Relaxed structures: W2GeSi3

One point defect at a time was put into W2GeSi3: Ge-on-Si antisite (next to 1 Ge, 4 Si and 5 W); Si-on-Ge antisite. The perfect cell has 24 atoms. Its lattice was held, and the atoms relaxed.

A neutral Ge-on-Si antisite (next to 1 Ge, 4 Si and 5 W) in W2GeSi3 (P2/m), 24-atom cell, relaxed in r2SCAN (VASP):
24
Lattice="4.5624 4.5847 0.0055 4.5624 -4.5847 0.0055 -4.5084 0 -7.9433" pbc="T T T"
W 0.053 -4.583 -7.936
W 0.053 -0.002 -7.936
Ge 1.186 -2.292 -7.27
Ge 1.186 2.292 -7.244
Si -2.195 -0.004 -6.592
Si 2.368 0.004 -6.587
W 3.481 -2.292 -5.914
W 3.45 2.292 -5.917
Si 0.021 0.024 -5.299
Si 4.584 -0.024 -5.294
Ge 1.168 -2.292 -4.599
Si 1.183 2.292 -4.592
W 2.32 0.016 -3.96
W 2.32 4.568 -3.96
Si 3.454 -2.292 -3.336
Si 3.417 2.292 -3.328
Si 0.027 -0.003 -2.641
Si 4.589 0.003 -2.635
W 1.15 -2.292 -2.005
W 1.145 2.292 -2.026
Si 2.249 -0.002 -1.345
Si 6.811 0.002 -1.339
Ge 3.429 -2.292 -0.687
Ge 3.434 2.292 -0.69

A neutral Ge-on-Si antisite (next to 1 Ge, 4 Si and 5 W) in W2GeSi3 (P2/m), 24-atom cell, relaxed in PBEsol (VASP):
24
Lattice="4.5631 4.5702 0.0152 4.5631 -4.5702 0.0152 -4.5261 0 -7.9351" pbc="T T T"
W 0.037 -4.569 -7.918
W 0.037 -0.002 -7.918
Ge 1.172 -2.285 -7.25
Ge 1.172 2.285 -7.226
Si -2.213 -0.003 -6.585
Si 2.35 0.003 -6.57
W 3.468 -2.285 -5.895
W 3.438 2.285 -5.897
Si 0.013 0.023 -5.286
Si 4.577 -0.023 -5.27
Ge 1.157 -2.285 -4.589
Si 1.171 2.285 -4.583
W 2.312 0.016 -3.946
W 2.312 4.554 -3.946
Si 3.448 -2.285 -3.318
Si 3.414 2.285 -3.31
Si 0.018 -0.003 -2.637
Si 4.582 0.003 -2.622
W 1.146 -2.285 -1.997
W 1.141 2.285 -2.018
Si 2.251 -0.001 -1.334
Si 6.814 0.001 -1.319
Ge 3.428 -2.285 -0.678
Ge 3.432 2.285 -0.68

A neutral Si-on-Ge antisite in W2GeSi3 (P2/m), 24-atom cell, relaxed in r2SCAN (VASP):
24
Lattice="4.5624 4.5847 0.0055 4.5624 -4.5847 0.0055 -4.5084 0 -7.9433" pbc="T T T"
Ge 1.172 -2.292 -7.252
Ge 1.199 2.292 -7.261
Si -2.197 0.002 -6.593
Si 2.365 -0.002 -6.588
W 3.47 -2.292 -5.905
W 3.466 2.292 -5.922
Si 0.028 0.001 -5.296
Si 4.591 -0.001 -5.29
Si 1.183 -2.292 -4.59
Si 1.175 2.292 -4.588
W 2.308 0.003 -3.966
W 2.308 4.582 -3.966
Si 3.435 -2.292 -3.319
Si 3.434 2.292 -3.347
Si 0.025 0.004 -2.642
Si 4.588 -0.004 -2.637
W 1.166 -2.292 -2.014
W 5.695 -2.292 -2.01
Si 2.258 -0.026 -1.339
Si 6.821 0.026 -1.333
Si 3.448 -2.292 -0.69
Ge 3.429 2.292 -0.689
W 4.549 -4.568 -0.002
W 4.549 -0.017 -0.002

A neutral Si-on-Ge antisite in W2GeSi3 (P2/m), 24-atom cell, relaxed in PBEsol (VASP):
24
Lattice="4.5631 4.5702 0.0152 4.5631 -4.5702 0.0152 -4.5261 0 -7.9351" pbc="T T T"
Ge 1.16 -2.285 -7.233
Ge 1.184 2.285 -7.242
Si -2.215 0.002 -6.586
Si 2.348 -0.002 -6.57
W 3.458 -2.285 -5.885
W 3.454 2.285 -5.903
Si 0.02 0.001 -5.282
Si 4.583 -0.001 -5.267
Si 1.171 -2.285 -4.581
Si 1.164 2.285 -4.579
W 2.3 0.002 -3.953
W 2.3 4.568 -3.953
Si 3.431 -2.285 -3.301
Si 3.429 2.285 -3.328
Si 0.017 0.003 -2.638
Si 4.58 -0.003 -2.623
W 1.162 -2.285 -2.006
W 5.693 -2.285 -1.992
Si 2.259 -0.024 -1.328
Si 6.822 0.024 -1.313
Si 3.444 -2.285 -0.679
Ge 3.427 2.285 -0.679
W 4.55 -4.553 0.008
W 4.55 -0.017 0.008
